Relaxed structures: MgHf3N

The amount of As in MgHf3N was varied, by putting it in place of one N atom in cells of 30 and 20 atoms. In each cell the atoms and the lattice relaxed.

MgHf3N (Cmcm), relaxed in HSE06:
{"group": "Cmcm", "cell": {"a": 3.27, "b": 11.845, "c": 9.203}, "sites": [["Hf", "4c", 0, 0.0264, 0.25], ["Hf", "8f", 0, 0.3774, 0.0298], ["Mg", "4c", 0, 0.2538, 0.75], ["N", "4a", 0, 0, 0]]}

As substituting for N in MgHf3N (Cmcm), 16.7% As, relaxed in r2SCAN:
{"group": "C2/m", "cell": {"a": 11.768, "b": 10.074, "c": 9.364, "beta": 90.77}, "sites": [["As", "2a", 0, 0, 0], ["Hf", "4i", 0.024, 0, 0.2737], ["Hf", "4i", 0.1227, 0.5, 0.9676], ["Hf", "4i", 0.1237, 0.5, 0.5273], ["Hf", "8j", 0.0294, 0.3422, 0.2553], ["Hf", "8j", 0.125, 0.1723, 0.5307], ["Hf", "8j", 0.1328, 0.1925, 0.9619], ["Mg", "4i", 0.2499, 0, 0.7515], ["Mg", "8j", 0.2438, 0.1605, 0.2541], ["N", "2c", 0, 0, 0.5], ["N", "4g", 0, 0.3372, 0], ["N", "4h", 0, 0.3333, 0.5]]}

As substituting for N in MgHf3N (Cmcm), 16.7% As, relaxed in PBEsol:
{"group": "C2/m", "cell": {"a": 11.726, "b": 9.995, "c": 9.302, "beta": 90.84}, "sites": [["As", "2a", 0, 0, 0], ["Hf", "4i", 0.0237, 0, 0.2736], ["Hf", "4i", 0.1226, 0.5, 0.9675], ["Hf", "4i", 0.1234, 0.5, 0.5261], ["Hf", "8j", 0.0274, 0.3408, 0.2551], ["Hf", "8j", 0.1241, 0.1717, 0.5304], ["Hf", "8j", 0.1326, 0.1932, 0.9629], ["Mg", "4i", 0.2499, 0.5, 0.2478], ["Mg", "8j", 0.2433, 0.1607, 0.2545], ["N", "2c", 0, 0, 0.5], ["N", "4g", 0, 0.3383, 0], ["N", "4h", 0, 0.3338, 0.5]]}

As substituting for N in MgHf3N (Cmcm), 16.7% As, relaxed in HSE06:
{"group": "C2/m", "cell": {"a": 11.784, "b": 10.092, "c": 9.379, "beta": 90.77}, "sites": [["As", "2a", 0, 0, 0], ["Hf", "4i", 0.0228, 0, 0.2738], ["Hf", "4i", 0.1223, 0.5, 0.9686], ["Hf", "4i", 0.1232, 0.5, 0.5275], ["Hf", "8j", 0.0297, 0.3434, 0.2557], ["Hf", "8j", 0.1247, 0.1728, 0.5302], ["Hf", "8j", 0.1323, 0.1928, 0.9616], ["Mg", "4i", 0.2495, 0, 0.7509], ["Mg", "8j", 0.2438, 0.1603, 0.254], ["N", "2c", 0, 0, 0.5], ["N", "4g", 0, 0.3369, 0], ["N", "4h", 0, 0.333, 0.5]]}

As substituting for N in MgHf3N (Cmcm), 25% As, relaxed in r2SCAN:
{"group": "P-1", "cell": {"a": 6.115, "b": 6.808, "c": 9.998, "alpha": 70.25, "beta": 85.42, "gamma": 73.9}, "sites": [["As", "1a", 0, 0, 0], ["Hf", "2i", 0.0555, 0.3548, 0.258], ["Hf", "2i", 0.0615, 0.8475, 0.2752], ["Hf", "2i", 0.2494, 0.4179, 0.5329], ["Hf", "2i", 0.2495, 0.9277, 0.5287], ["Hf", "2i", 0.2653, 0.2362, 0.9582], ["Hf", "2i", 0.2691, 0.6699, 0.963], ["Mg", "2i", 0.4868, 0.4943, 0.2583], ["Mg", "2i", 0.4993, 0.0031, 0.2495], ["N", "1c", 0, 0.5, 0], ["N", "2i", 0.0028, 0.7459, 0.5067]]}

As substituting for N in MgHf3N (Cmcm), 25% As, relaxed in PBEsol:
{"group": "P-1", "cell": {"a": 6.079, "b": 6.766, "c": 9.927, "alpha": 70.3, "beta": 85.58, "gamma": 73.9}, "sites": [["As", "1a", 0, 0, 0], ["Hf", "2i", 0.0534, 0.3561, 0.2567], ["Hf", "2i", 0.0592, 0.8473, 0.2756], ["Hf", "2i", 0.2483, 0.4184, 0.5325], ["Hf", "2i", 0.2484, 0.9283, 0.528], ["Hf", "2i", 0.2652, 0.2372, 0.9574], ["Hf", "2i", 0.2686, 0.6693, 0.963], ["Mg", "2i", 0.4855, 0.4943, 0.2588], ["Mg", "2i", 0.4985, 0.0035, 0.2491], ["N", "1c", 0, 0.5, 0], ["N", "2i", 0.0025, 0.7457, 0.5073]]}

As substituting for N in MgHf3N (Cmcm), 25% As, relaxed in HSE06:
{"group": "P-1", "cell": {"a": 6.125, "b": 6.818, "c": 10.011, "alpha": 70.24, "beta": 85.35, "gamma": 73.88}, "sites": [["As", "1a", 0, 0, 0], ["Hf", "2i", 0.0559, 0.3547, 0.2589], ["Hf", "2i", 0.0609, 0.8474, 0.2751], ["Hf", "2i", 0.2485, 0.4182, 0.5324], ["Hf", "2i", 0.2487, 0.9279, 0.5287], ["Hf", "2i", 0.2639, 0.2361, 0.9586], ["Hf", "2i", 0.2681, 0.6694, 0.9636], ["Mg", "2i", 0.4878, 0.4946, 0.258], ["Mg", "2i", 0.5, 0.9974, 0.7504], ["N", "1c", 0, 0.5, 0], ["N", "2i", 0.003, 0.7464, 0.5064]]}
